Computed properties of SrZnCu2As2 (P-3m1)

SrZnCu2As2 was derived from SrCaCu2As2 (P-3m1) by replacing Ca by Ba, then replacing Ba by Zn.

How was it computed?
Our DFT code relaxed the cell in r2SCAN, with our DFT code's soft PAW datasets, plane waves to 500 eV, Gaussian smearing of 0.1 eV. A copy was also relaxed with PBEsol (our DFT code), the machine-learned potential PET-OMat-S and BEEF-vdW (VASP).

Computing times, on virtual CPUs of a shared AMD EPYC server
Method | k-points | One run
r2SCAN (our DFT code) | 10×10×4 | 43 s on 1 CPU
PBEsol (our DFT code) | 10×10×4 | 23 s on 1 CPU
BEEF-vdW (VASP) | 10×10×4 | not given
r2SCAN+SOC (our DFT code) | 10×10×4 | 1.7 min on 1 CPU
HSE06 (our DFT code) | 8×8×3 | 62 s on 2 CPUs
PET-OMat-S | n/a | under 1 s on 1 CPU
One run is the wall time to compute the 6-atom cell from scratch, at fixed geometry with those k-points, plus any analysis of its bands, orbitals and charges, which differs between methods.

An atom moved by 0.9 Å as the cell relaxed, so its bonds may not be those that it was built with. A machine-learned potential finds that this structure, once disturbed, distorts and gains at least 25 meV per atom. BEEF-vdW is a GGA with nonlocal correlation for dispersion forces, fitted with surface chemistry in mind. The density of states is a broadened average over interpolated bands, and can be 20% or more from the value at the Fermi level itself.

Where are the atoms?
The crystal is trigonal (P-3m1). Its primitive cell in POSCAR format:
SrZnCu2As2
1.0
4.1454 0 0
-2.0727 3.59 0
0 0 7.3699
Zn Cu As Sr
1 2 2 1
Direct
0 0 0.5
0.3333 0.6667 0.3682
0.6667 0.3333 0.6318
0.3333 0.6667 0.7318
0.6667 0.3333 0.2682
0 0 0

What is known of its stability?
At 0 K, r2SCAN finds no imaginary vibration at the zone centre, though PBEsol finds it unstable against strain.

What does the calculation predict?
Formation energy (eV/atom): r2SCAN gives −0.493, PBEsol gives −0.420, PET-OMat-S gives −0.394, BEEF-vdW gives −0.394
Volume per atom (Å³): r2SCAN gives 18.28, PBEsol gives 17.78, PET-OMat-S gives 18.71, BEEF-vdW gives 19.19
Density of states at E_F (states/eV per atom): r2SCAN gives 0.09, PBEsol gives 0.14, BEEF-vdW gives 0.16
Highest phonon at Γ (cm⁻¹): r2SCAN gives 185, PBEsol gives 185, PET-OMat-S gives 170

It has no band gap in r2SCAN. It has none in HSE06 either.